Relaxed structures: LaTaO4

In LaTaO4, one Ta atom in 4 was replaced by Cd, In or Te. All runs used one cell of 24 atoms, in which the atoms and the lattice relaxed.

LaTaO4 (Cmc21), relaxed in r2SCAN+D3(BJ):
{"group": "Cmc2_1", "cell": {"a": 3.947, "b": 14.617, "c": 5.635}, "sites": [["La", "4a", 0, 0.17, 0.4897], ["O", "4a", 0, 0.0859, 0.0682], ["O", "4a", 0, 0.3005, 0.7424], ["O", "4a", 0, 0.3365, 0.2687], ["O", "4a", 0, 0.4684, 0.8806], ["Ta", "4a", 0, 0.4145, 0.5364]]}

Cd substituting for Ta in LaTaO4 (Cmc21), 1 in 4, spin-polarized, relaxed in HSE06:
24
Lattice="-3.9389 0.0246 -5.7436 3.9587 -0.0777 -5.7599 -1.8766 -7.1865 -0.0298" pbc="T T T"
O -1.882 -6.077 -10.81
O -1.652 -2.398 -9.735
La -1.833 -4.596 -8.572
Ta -1.797 -1.092 -8.317
Cd 1.922 -1.135 -8.319
O -0.112 -0.392 -8.125
O 0.251 -5.329 -7.318
O -3.917 -4.717 -7.145
O -1.659 -2.684 -7.09
O 1.609 -3.116 -6.936
O -2.612 -0.276 -6.692
O 2.15 -0.723 -6.198
La -3.906 -2.393 -5.804
Ta -3.946 -5.912 -5.666
O -1.907 -5.839 -5.717
Ta 0.182 -6.057 -5.575
La 0.075 -2.061 -5.246
O 0.135 -4.382 -4.498
O -3.052 -7.134 -4.351
O -3.918 -4.467 -4.37
O -2.109 -2.452 -4.2
O -0.405 -6.915 -3.782
La -1.843 -4.593 -3.117
O 0.066 -2.091 -2.628

Cd substituting for Ta in LaTaO4 (Cmc21), 1 in 4, spin-polarized, relaxed in PBEsol:
24
Lattice="-3.909 0.0047 -5.7025 3.9173 -0.0911 -5.7112 -1.865 -7.1367 -0.0523" pbc="T T T"
O -1.877 -6.059 -10.692
O -1.667 -2.43 -9.698
La -1.836 -4.636 -8.483
Ta -1.827 -1.158 -8.254
O -0.104 -0.466 -8.053
O 0.271 -5.284 -7.301
O -3.908 -4.711 -7.102
O -1.61 -2.732 -7.025
O 1.598 -3.048 -6.947
O -2.601 -0.33 -6.612
O 2.162 -0.704 -6.135
O -1.871 -5.806 -5.784
La -3.925 -2.435 -5.841
Ta -3.909 -5.924 -5.597
Ta 0.141 -5.974 -5.528
La 0.069 -2.008 -5.244
O 0.129 -4.317 -4.473
O -3.068 -7.127 -4.27
O -3.869 -4.435 -4.339
O -2.134 -2.447 -4.238
O -0.424 -6.848 -3.759
La -1.826 -4.542 -3.056
O 0.062 -2.037 -2.645
Cd -1.99 -1.12 -2.531

Cd substituting for Ta in LaTaO4 (Cmc21), 1 in 4, spin-polarized, relaxed in r2SCAN:
24
Lattice="-3.9378 0.0133 -5.7526 3.95 -0.0854 -5.7638 -1.8773 -7.1675 -0.043" pbc="T T T"
O -1.883 -6.083 -10.819
O -1.675 -2.416 -9.764
La -1.843 -4.638 -8.565
Ta -1.816 -1.134 -8.332
O -0.104 -0.444 -8.143
O 0.266 -5.323 -7.345
O -3.93 -4.718 -7.157
O -1.637 -2.717 -7.098
O 1.583 -3.1 -6.977
O -2.584 -0.307 -6.679
O 2.148 -0.718 -6.199
La -3.934 -2.404 -5.853
O -1.895 -5.842 -5.79
Ta -3.938 -5.92 -5.664
Ta 0.174 -6.021 -5.58
La 0.059 -2.016 -5.268
O 0.124 -4.353 -4.522
O -3.907 -4.453 -4.382
O -3.066 -7.111 -4.312
O -2.144 -2.441 -4.233
O -0.4 -6.882 -3.789
La -1.843 -4.598 -3.107
O 0.047 -2.036 -2.643
Cd -2.008 -1.089 -2.554

Cd substituting for Ta in LaTaO4 (Cmc21), 1 in 4, spin-polarized, relaxed in r2SCAN+D3(BJ):
24
Lattice="-3.9226 0.0152 -5.737 3.9433 -0.0896 -5.754 -1.866 -7.1248 -0.0431" pbc="T T T"
O -1.863 -6.063 -10.781
O -1.659 -2.408 -9.741
La -1.824 -4.632 -8.538
Ta -1.804 -1.134 -8.311
O -0.099 -0.424 -8.119
O 0.288 -5.298 -7.337
O -3.916 -4.685 -7.139
O -1.617 -2.708 -7.079
O 1.577 -3.089 -6.967
O -2.58 -0.309 -6.661
O 2.142 -0.724 -6.185
O -1.877 -5.799 -5.789
La -3.924 -2.386 -5.84
Ta 0.183 -5.985 -5.57
Ta -3.919 -5.884 -5.648
La 0.065 -1.998 -5.263
O 0.138 -4.324 -4.516
O -3.89 -4.419 -4.37
O -3.038 -7.059 -4.292
O -2.138 -2.42 -4.227
O -0.396 -6.838 -3.78
La -1.826 -4.581 -3.105
O 0.047 -2.028 -2.642
Cd -2.003 -1.076 -2.549

In substituting for Ta in LaTaO4 (Cmc21), 1 in 4, spin-polarized, relaxed in HSE06:
24
Lattice="-3.955 0.0607 -5.8061 3.9247 0.049 -5.7857 -1.9574 -7.2773 0.0685" pbc="T T T"
La -2.032 -4.765 -8.757
Ta -1.953 -1.217 -8.589
O -0.118 -1.059 -8.038
O -2.014 -2.818 -7.416
O -3.816 -4.867 -6.969
O -0.136 -4.876 -6.961
O -2.217 -0.449 -6.367
O 2.166 -0.434 -6.338
La -4.023 -2.353 -6.138
La 0.016 -2.57 -5.994
Ta -3.926 -6.063 -5.504
Ta -0.037 -6.014 -5.446
O 1.976 -5.71 -5.382
O -1.982 -6.231 -5.237
O -2.042 -2.067 -4.584
O -0.179 -4.331 -4.277
O 2.062 -2.372 -4.295
O -3.757 -4.384 -4.158
O 0.161 -6.745 -3.508
O -4.076 -6.434 -3.519
La -1.909 -5.146 -2.668
In -2.008 -1.114 -2.652
O 0.099 -1.054 -2.57
O -1.959 -3.035 -1.666

In substituting for Ta in LaTaO4 (Cmc21), 1 in 4, spin-polarized, relaxed in PBEsol:
24
Lattice="-3.9131 0.099 -5.6839 3.9475 0.03 -5.708 -1.9004 -7.2191 0.0908" pbc="T T T"
La -1.878 -4.664 -8.595
Ta -1.91 -1.147 -8.378
O -0.068 -1.019 -7.758
O 1.978 -2.983 -7.222
O -1.925 -2.756 -7.207
O -3.712 -4.755 -6.889
O -0.088 -4.807 -6.863
O -2.301 -0.332 -6.371
O 2.299 -0.44 -6.249
La -3.936 -2.366 -5.906
La 0.031 -2.488 -5.729
Ta 0.052 -5.975 -5.367
Ta -3.834 -5.925 -5.384
O 2.051 -5.58 -5.343
O -1.894 -6.231 -5.152
O -2.073 -2.275 -4.418
O -0.105 -4.311 -4.165
O -3.594 -4.21 -4.169
O 2.114 -2.405 -4.188
O 0.328 -6.698 -3.45
O -4.043 -6.443 -3.447
O 0.09 -1.111 -2.724
La -1.905 -5.042 -2.626
In -2.017 -1.145 -2.624

In substituting for Ta in LaTaO4 (Cmc21), 1 in 4, spin-polarized, relaxed in r2SCAN:
24
Lattice="-3.9569 0.0555 -5.8169 3.9337 0.0389 -5.8013 -1.9555 -7.2279 0.0607" pbc="T T T"
La -2.016 -4.736 -8.794
Ta -1.958 -1.205 -8.596
O -0.114 -1.037 -8.046
O -2.02 -2.805 -7.423
O -3.797 -4.854 -7.013
O -0.146 -4.855 -7.008
O -2.227 -0.478 -6.354
O 2.157 -0.472 -6.34
La -4.014 -2.372 -6.093
La 0.015 -2.5 -5.98
Ta -3.907 -6.015 -5.524
Ta -0.019 -5.977 -5.486
O 1.983 -5.665 -5.447
O -1.976 -6.237 -5.255
O -2.024 -2.074 -4.581
O -0.195 -4.293 -4.31
O 2.048 -2.377 -4.282
O -3.74 -4.344 -4.217
O 0.2 -6.694 -3.539
O -4.105 -6.422 -3.537
La -1.913 -5.138 -2.689
In -2.004 -1.134 -2.657
O 0.103 -0.961 -2.579
O -1.946 -3.031 -1.663

In substituting for Ta in LaTaO4 (Cmc21), 1 in 4, spin-polarized, relaxed in r2SCAN+D3(BJ):
24
Lattice="-3.9468 0.0586 -5.8025 3.925 0.0392 -5.7878 -1.9482 -7.1844 0.0634" pbc="T T T"
La -2.007 -4.705 -8.77
Ta -1.952 -1.191 -8.567
O -0.11 -1.007 -8.019
O -2.011 -2.786 -7.4
O -3.781 -4.819 -6.997
O -0.148 -4.823 -6.997
O -2.234 -0.478 -6.345
O 2.158 -0.478 -6.319
La -4.005 -2.366 -6.068
La 0.021 -2.461 -5.955
Ta -3.893 -5.977 -5.509
Ta -0.016 -5.936 -5.473
O 1.981 -5.621 -5.439
O -1.969 -6.221 -5.242
O -2.018 -2.069 -4.568
O -0.205 -4.257 -4.302
O 2.047 -2.371 -4.265
O -3.717 -4.308 -4.211
O 0.206 -6.643 -3.527
O -4.094 -6.384 -3.528
La -1.908 -5.123 -2.678
In -1.997 -1.132 -2.648
O 0.102 -0.938 -2.59
O -1.942 -3.019 -1.656

Te substituting for Ta in LaTaO4 (Cmc21), 1 in 4, spin-polarized, relaxed in HSE06:
24
Lattice="-3.9129 -0.0579 -5.6758 3.9392 -0.06 -5.6945 -1.961 -7.3164 -0.073" pbc="T T T"
O -1.933 -6.19 -10.776
La -1.923 -4.784 -8.516
Ta -1.909 -1.281 -8.271
O -0.036 -0.941 -8.05
O 0.169 -5.373 -7.289
O 1.718 -2.943 -7.18
O -4.01 -4.909 -7.061
O -1.735 -2.924 -7.037
O -2.259 -0.463 -6.449
O 2.159 -0.645 -6.119
La -3.932 -2.586 -5.773
O -1.937 -6.031 -5.746
Ta -3.978 -6.113 -5.553
Ta 0.013 -6.109 -5.585
La 0.023 -2.209 -5.489
O 0.017 -4.413 -4.514
O -3.918 -4.522 -4.363
O -2.112 -2.405 -4.105
O 2.099 -2.473 -4.041
O -3.36 -7.084 -3.903
O -0.35 -6.938 -3.641
La -1.935 -4.847 -3.056
Te -1.931 -1.269 -2.572
O -0.006 -1.76 -2.529

Te substituting for Ta in LaTaO4 (Cmc21), 1 in 4, spin-polarized, relaxed in PBEsol:
24
Lattice="-3.9024 -0.0562 -5.6335 3.9312 -0.0691 -5.6537 -1.9464 -7.263 -0.0773" pbc="T T T"
O -1.923 -6.16 -10.674
La -1.901 -4.786 -8.432
Ta -1.903 -1.29 -8.202
O -0.033 -0.831 -7.996
O 0.182 -5.365 -7.274
O 1.672 -2.964 -7.097
O -3.993 -4.846 -7.023
O -1.686 -2.911 -6.976
O -2.298 -0.477 -6.39
O 2.174 -0.661 -6.094
O -1.927 -5.981 -5.756
La -3.924 -2.579 -5.74
Ta -3.952 -6.069 -5.514
Ta 0.036 -6.055 -5.539
La 0.025 -2.149 -5.388
O 0.031 -4.364 -4.483
O -3.913 -4.488 -4.32
O -2.117 -2.424 -4.094
O 2.125 -2.474 -4.025
O -3.286 -7.035 -3.888
O -0.376 -6.897 -3.639
La -1.92 -4.801 -3.041
O 0.011 -1.783 -2.546
Te -1.948 -1.259 -2.536

Te substituting for Ta in LaTaO4 (Cmc21), 1 in 4, spin-polarized, relaxed in r2SCAN:
24
Lattice="-3.9158 -0.0603 -5.6953 3.9427 -0.0638 -5.7144 -1.9612 -7.2784 -0.0775" pbc="T T T"
O -1.934 -6.181 -10.79
La -1.921 -4.805 -8.515
Ta -1.903 -1.283 -8.298
O -0.039 -0.861 -8.083
O 0.188 -5.39 -7.336
O 1.682 -2.933 -7.2
O -4.021 -4.872 -7.086
O -1.704 -2.913 -7.057
O -2.302 -0.466 -6.482
O 2.173 -0.66 -6.12
O -1.936 -6.001 -5.815
La -3.939 -2.562 -5.79
Ta -3.989 -6.084 -5.577
Ta 0.017 -6.07 -5.606
La 0.018 -2.137 -5.467
O 0.023 -4.377 -4.546
O -3.924 -4.512 -4.373
O 2.118 -2.464 -4.05
O -2.133 -2.4 -4.109
O -3.303 -7.091 -3.975
O -0.372 -6.902 -3.665
La -1.927 -4.815 -3.077
O -0.007 -1.794 -2.557
Te -1.935 -1.259 -2.574

Te substituting for Ta in LaTaO4 (Cmc21), 1 in 4, spin-polarized, relaxed in r2SCAN+D3(BJ):
24
Lattice="-3.9059 -0.0612 -5.6842 3.9308 -0.0649 -5.7019 -1.9557 -7.2343 -0.0795" pbc="T T T"
O -1.931 -6.157 -10.757
O -1.788 -2.518 -9.725
La -1.918 -4.801 -8.487
Ta -1.897 -1.284 -8.281
O -0.037 -0.819 -8.071
O 0.197 -5.375 -7.334
O 1.659 -2.914 -7.185
O -4.015 -4.834 -7.071
O -1.683 -2.9 -7.042
O -2.31 -0.472 -6.468
O 2.165 -0.663 -6.099
O -1.932 -5.965 -5.828
La -3.932 -2.546 -5.777
Ta -3.979 -6.048 -5.567
Ta 0.02 -6.028 -5.595
La 0.013 -2.092 -5.439
O 0.022 -4.34 -4.545
O -3.917 -4.49 -4.36
O -2.144 -2.39 -4.098
O -3.267 -7.066 -3.989
O -0.381 -6.856 -3.661
La -1.92 -4.783 -3.071
O -0.007 -1.798 -2.557
Te -1.933 -1.247 -2.565
